Hf2Nb2VN5 (P3m1)

Hf2Nb2VN5 was derived from Ta2Nb2VN5 (P3m1; itself made from NbN by substitution) by replacing Ta by Hf.

The geometry is from r2SCAN (our DFT code, 500 eV cutoff) under symmetry constraints. Values from PBEsol (our DFT code) follow a separate relaxation.

Computing times, on virtual CPUs of a shared AMD EPYC server
Method | k-points | One run
r2SCAN (our DFT code) | 12×12×2 | 49 s on 1 CPU
PBEsol (our DFT code) | 12×12×2 | 35 s on 1 CPU
MS-PBEl (VASP) | 12×12×2 | not given
rSCAN (VASP) | 12×12×2 | not given
HSE06 (our DFT code) | 11×11×2 | 97 s on 4 CPUs
HISS (our DFT code) | 11×11×2 | 83 s on 4 CPUs
PBEsol+DMFT (w2dynamics) | 16×16×4 | not given
One run is the wall time to compute the 10-atom cell from scratch, at fixed geometry with those k-points, plus any analysis of its bands, orbitals and charges, which differs between methods. DMFT's k-points and times are for primitive cells, which can have fewer atoms, and one run covers its bands and all the iterations of its loop.

The resistivity is only the part that phonons cause in a perfect, ordered crystal, by the Boltzmann equation with harmonic phonons and no thermal expansion. In tests, half of 74 compounds measured 1.1 to 2 times r2SCAN's value, or 1.2 to 2.1 times PBEsol's, in part from their defects. A quarter measured more, carbides often several times as much, and a few about a third less than was computed. Spin-orbit coupling is left out, and can matter with Hf: in tests with Ta, W, Re, Ir and Pt, leaving it out put the resistivity 4 to 36% low. The mean over directions is the inverse of the mean conductivity, and is near a polycrystal's value.

The crystal is trigonal (P3m1). Its primitive cell in POSCAR format:
Hf2Nb2VN5
1.0
2.9669 0 0
-1.4834 2.5694 0
0 0 14.173
N V Nb Hf
5 1 2 2
Direct
0.6667 0.3333 0.9923
0.6667 0.3333 0.2025
0.6667 0.3333 0.4016
0.6667 0.3333 0.6112
0.6667 0.3333 0.7924
0 0 0.7007
0 0 0.302
0 0 0.8931
0 0 0.0978
0 0 0.5065

At 0 K, r2SCAN finds no imaginary vibration in a supercell of 500 atoms.

Property | Method and value
Formation energy (eV/atom) | r2SCAN gives −1.331, PBEsol gives −1.338
Volume per atom (Å³) | r2SCAN gives 10.80, PBEsol gives 10.61
Resistivity from phonons at 300 K (mean over directions), in μΩ cm | r2SCAN gives 45.7, PBEsol gives 30.5
Bulk modulus (GPa) | PBEsol gives 298

It has no band gap in r2SCAN, and the states at the Fermi level are mainly Hf d and Nb d. It has none in HSE06 or HISS either. Dynamical mean-field theory (PBEsol+DMFT in w2dynamics; U = 3.1 eV and J = 0.48 eV on Nb d; U = 5.8 eV and J = 0.64 eV on V d; a static U of 6 eV on N p) describes the paramagnet at 600 K. Such results depend on U and J, and some true Mott insulators stay metals. The paramagnet is a Fermi liquid. It has a mass enhancement of 1.1 and no large unscreened d moment.